Computed properties of K2MgSnTe4 (I-42m)

The starting structure is a calculated one, made by putting other elements into a structure from the Materials Project or the Crystallography Open Database and relaxing it with the learned potential PET-OMat.

HSE06: hybrid DFT (our DFT code), gave the structure
r2SCAN: meta-GGA DFT (our DFT code), relaxed for itself
PET-OMAD-S: machine-learned potential, relaxed for itself
SCAN: meta-GGA DFT (GPAW), at the HSE06 geometry

Computing times, on virtual CPUs of a shared AMD EPYC server
Method | k-points | One run
HSE06 (our DFT code) | 4×4×4 | 2.2 min on 2 CPUs
r2SCAN (our DFT code) | 4×4×4 | 1.7 min on 1 CPU
SCAN (GPAW) | 4×4×4 | not given
B3PW91 (VASP) | 2×2×2 | not given
PET-OMAD-S | n/a | under 1 s on 1 CPU
One run is the wall time to compute the 8-atom cell from scratch, at fixed geometry with those k-points, plus any analysis of its bands, orbitals and charges, which differs between methods. Semilocal runs correct the energies, forces and stresses of B3PW91 (VASP) for a coarse k-mesh, and a single run's time leaves them out.

Spin-orbit coupling is left out of the properties listed below, though the crystal holds Te.

Tetragonal, I-42m (No. 121), with a = 8.749 Å, c = 7.323 Å
Mg 2a (0, 0, 0)
K 4c (0, 1/2, 0)
Sn 2b (0, 0, 1/2)
Te 8i (0.328, 0.328, 0.241)

Mg has 4 Te at 2.85 Å; Sn has 4 Te at 2.76 Å.

At 0 K, HSE06 finds no imaginary vibration at the zone centre.

Property | Method and value
Band gap (eV) | HSE06 gives 1.74, r2SCAN gives 1.29, SCAN gives 1.29
Formation energy (eV/atom) | HSE06 gives −0.871, r2SCAN gives −0.917, PET-OMAD-S gives −0.733
Volume per atom (Å³) | HSE06 gives 35.03, r2SCAN gives 34.90, PET-OMAD-S gives 32.84
Bulk modulus (GPa) | PET-OMAD-S gives 21
Harmonic-mean electron mass (m_e) | r2SCAN gives 0.400
Harmonic-mean hole mass (m_e) | r2SCAN gives 0.65
Shear modulus (GPa) | PET-OMAD-S gives 13

In HSE06 the gap is indirect. vdW-DF2 typically makes a semiconductor's gap 1.0 eV too narrow. VdW-DF2 in the program VASP disagrees on the band gap, giving 0.63 eV. Local-orbital PBEsol in the program SIESTA disagrees on the band gap, giving 0.70 eV.